Relaxed structures: Ca2MgS3

In Ca2MgS3, every Mg atom was replaced by Mn or Zn. Each began in the structure of Ca2MgS3, and the atoms and the lattice relaxed within its symmetry.

Ca2MgS3 (P-3m1), relaxed in PBEsol (Quantum ESPRESSO):
{"group": "P-3m1", "cell": {"a": 3.878, "c": 9.489}, "sites": [["Ca", "2d", "1/3", "2/3", 0.3254], ["Mg", "1a", 0, 0, 0], ["S", "1b", 0, 0, 0.5], ["S", "2d", "1/3", "2/3", 0.8502]]}

Ca2MgS3 (P-3m1), relaxed in BLYP (VASP):
{"group": "P-3m1", "cell": {"a": 3.976, "c": 9.742}, "sites": [["Ca", "2d", "1/3", "2/3", 0.3254], ["Mg", "1a", 0, 0, 0], ["S", "1b", 0, 0, 0.5], ["S", "2d", "1/3", "2/3", 0.8506]]}

Ca2MgS3 (P-3m1), relaxed in WC (SIESTA):
{"group": "P-3m1", "cell": {"a": 3.894, "c": 9.508}, "sites": [["Ca", "2d", "1/3", "2/3", 0.3256], ["Mg", "1a", 0, 0, 0], ["S", "1b", 0, 0, 0.5], ["S", "2d", "1/3", "2/3", 0.8494]]}

Ca2MnS3 (P-3m1), spin-polarized, not the ground state, relaxed in r2SCAN (GPAW):
{"group": "P-3m1", "cell": {"a": 3.925, "c": 9.543}, "sites": [["Ca", "2d", "1/3", "2/3", 0.3243], ["Mn", "1a", 0, 0, 0], ["S", "1b", 0, 0, 0.5], ["S", "2d", "1/3", "2/3", 0.8521]]}

Ca2ZnS3 (P-3m1), unstable to distortion according to a learned potential, relaxed in BLYP (VASP):
{"group": "P-3m1", "cell": {"a": 3.978, "c": 9.641}, "sites": [["Ca", "2d", "1/3", "2/3", 0.3235], ["S", "1b", 0, 0, 0.5], ["S", "2d", "1/3", "2/3", 0.8537], ["Zn", "1a", 0, 0, 0]]}

Ca2ZnS3 (P-3m1), unstable to distortion according to a learned potential, relaxed in r2SCAN (GPAW):
{"group": "P-3m1", "cell": {"a": 3.89, "c": 9.473}, "sites": [["Ca", "2d", "1/3", "2/3", 0.3219], ["S", "1b", 0, 0, 0.5], ["S", "2d", "1/3", "2/3", 0.8572], ["Zn", "1a", 0, 0, 0]]}

Ca2ZnS3 (P-3m1), unstable to distortion according to a learned potential, relaxed in WC (SIESTA):
{"group": "P-3m1", "cell": {"a": 3.85, "c": 9.343}, "sites": [["Ca", "2d", "1/3", "2/3", 0.3213], ["S", "1b", 0, 0, 0.5], ["S", "2d", "1/3", "2/3", 0.8586], ["Zn", "1a", 0, 0, 0]]}

Ca2MnS3 (P-3m1), held on the lattice of Ca2MgS3, spin-polarized, relaxed in PBEsol (Quantum ESPRESSO):
{"group": "P-3m1", "cell": {"a": 3.878, "c": 9.489}, "sites": [["Ca", "2d", "1/3", "2/3", 0.3232], ["Mn", "1a", 0, 0, 0], ["S", "1b", 0, 0, 0.5], ["S", "2d", "1/3", "2/3", 0.8548]]}

Ca2MnS3 (P-3m1), held on the lattice of Ca2MgS3, spin-polarized, relaxed in r2SCAN (GPAW):
{"group": "P-3m1", "cell": {"a": 3.916, "c": 9.601}, "sites": [["Ca", "2d", "1/3", "2/3", 0.3243], ["Mn", "1a", 0, 0, 0], ["S", "1b", 0, 0, 0.5], ["S", "2d", "1/3", "2/3", 0.8521]]}
